TiNbTa4Ni2Al16 (Fmm2)

This crystal was built from TiTa2CoAl8 (Pmm2; itself made from TiAl2 by substitution) by replacing Co by Ni, then rearranging the Ti and Ni atoms into a pattern of space group Fmmm, then replacing 50% of the Ti by Nb in an ordered pattern.

VASP relaxed the cell in r2SCAN, with PBE PAW potentials (Al, Ti_sv, Ni, Nb_sv, Ta_pv), a 450 eV cutoff, Gaussian smearing of 0.1 eV. A copy was also relaxed with PBEsol (VASP) and the machine-learned potential SevenNet-0.

Computing times, on virtual CPUs of a shared Intel Xeon server
Method | k-points | One run
r2SCAN (VASP) | 6×6×6 | 6 min on 16 CPUs
PBEsol (VASP) | 6×6×6 | 2.6 min on 12 CPUs
SevenNet-0 | n/a | under 1 s on 1 CPU
One run is the wall time to compute the 24-atom cell from scratch, at fixed geometry with those k-points, plus any analysis of its bands, orbitals and charges, which differs between methods.

The properties listed below are for a state with no moment on Ni. The density of states is a broadened average over interpolated bands, and can be 20% or more from the value at the Fermi level itself. The k-mesh alone can make changes of about 3% in the density of states, so its trend here is hardly resolved.

The crystal is orthorhombic, Fmm2 (No. 42), with a = 7.853 Å, b = 7.861 Å, c = 23.853 Å. Its sites are Al 4a (0, 0, 0.2549), 4a (0, 0, 0.7500), 8b (1/4, 1/4, 0.2521), 8c (0, 0.258, 0.1625), 8c (0, 0.241, 0.3419), 8d (0.253, 0, 0.0014), 8c (0, 0.256, 0.0015), 8b (1/4, 1/4, 0.4194), 8b (1/4, 1/4, 0.0849); Nb 4a (0, 0, 0.0792); Ni 4a (0, 0, 0.5742), 4a (0, 0, 0.4274); Ti 4a (0, 0, 0.9237); Ta 8d (0.258, 0, 1/3), 8d (0.244, 0, 0.1717).

Property | r2SCAN | PBEsol | SevenNet-0
Formation energy (eV/atom) | −0.272 | −0.237 | −0.369
Volume per atom (Å³) | 15.34 | 15.28 | 15.58
Bulk modulus (GPa) | n/a | n/a | 131
Density of states within 0.4 eV of E_F (states/eV per atom) | 0.44 | 0.49 | n/a

It has no band gap in r2SCAN.

At 0 K, SevenNet-0 finds no imaginary vibration at the zone centre.